Relaxed structures: HfSiO4

In HfSiO4, a fraction x of the Si atoms was replaced by Ge. Every composition used one cell of 12 atoms with 2 of these sites, and the atoms and the lattice relaxed.

Hf2SiGeO8 (I-4m2), relaxed in mBEEF (VASP):
{"group": "I-4m2", "cell": {"a": 6.602, "c": 6.085}, "sites": [["Ge", "2b", 0, 0, 0.5], ["Hf", "2a", 0, 0, 0], ["Hf", "2c", 0, 0.5, 0.25], ["O", "8i", 0, 0.1895, 0.304], ["O", "8i", 0, 0.3165, 0.9281], ["Si", "2d", 0, 0.5, 0.75]]}

Hf2SiGeO8 (I-4m2), relaxed in r2SCAN+D3(BJ) (our DFT code):
{"group": "I-4m2", "cell": {"a": 6.617, "c": 6.102}, "sites": [["Ge", "2b", 0, 0, 0.5], ["Hf", "2a", 0, 0, 0], ["Hf", "2c", 0, 0.5, 0.25], ["O", "8i", 0, 0.1892, 0.3045], ["O", "8i", 0, 0.3165, 0.928], ["Si", "2d", 0, 0.5, 0.75]]}

HfGeO4 (I41/amd), relaxed in mBEEF (VASP):
{"group": "I4_1/amd", "origin": 2, "cell": {"a": 6.646, "c": 6.242}, "sites": [["Ge", "4a", 0, 0.25, 0.875], ["Hf", "4b", 0, 0.25, 0.375], ["O", "16h", 0, 0.0621, 0.6813]]}
